Crystal record: MnFeCo2Pt2Ni2 (Pmmm)

This crystal was built from MnCoPtNi (Pmmm; itself made from MnNi3 by substitution) by making a 1 + 1 superlattice of Mn and Fe (100) planes ({100} on the underlying tetragonal axes).

The geometry is from PBE (VASP, 500 eV cutoff) under symmetry constraints. Single-point runs followed with r2SCAN (VASP) and LDA (GPAW). Values from the machine-learned potential PET-OMat-S follow a separate relaxation.

Computing times, on virtual CPUs of a shared server
Method | k-points | One run
PBE (VASP) | 10×10×5 | not given
LDA (GPAW) | 10×10×5 | 12 min on 8 CPUs
r2SCAN (VASP) | 10×10×5 | not given
PET-OMat-S | n/a | under 1 s on 1 CPU
One run is the wall time to compute the 8-atom cell from scratch, at fixed geometry with those k-points, plus any analysis of its bands, orbitals and charges, which differs between methods.

The density of states is a broadened average over interpolated bands, and can be 20% or more from the value at the Fermi level itself. The formation energy's elemental references include antiferromagnetic fcc Mn. The spins were started parallel, and another order may lie lower.

The crystal is orthorhombic (Pmmm). Its primitive cell in extended XYZ format, in Å:
8
Lattice="0 -3.6716 0 -3.7326 0 0 0 0 -7.357" pbc="T T T"
Fe 0 0 0
Mn 0 0 -3.678
Co 0 -1.836 -5.571
Co 0 -1.836 -1.786
Ni -1.866 -1.836 0
Ni -1.866 -1.836 -3.678
Pt -1.866 0 -5.535
Pt -1.866 0 -1.822

Formation energy (eV/atom): PBE gives −0.154, PET-OMat-S gives −0.166
Spin moment per atom (μB): PBE gives 1.45, r2SCAN gives 1.57, LDA gives 1.37
Volume per atom (Å³): PBE gives 12.60, PET-OMat-S gives 12.49
Bulk modulus (GPa): PET-OMat-S gives 155
Density of states within 0.4 eV of E_F (states/eV per atom): PBE gives 0.97, r2SCAN gives 0.66, LDA gives 1.10

It has no band gap in PBE.

At 0 K, PET-OMat-S finds no imaginary vibration in a supercell of 32 atoms.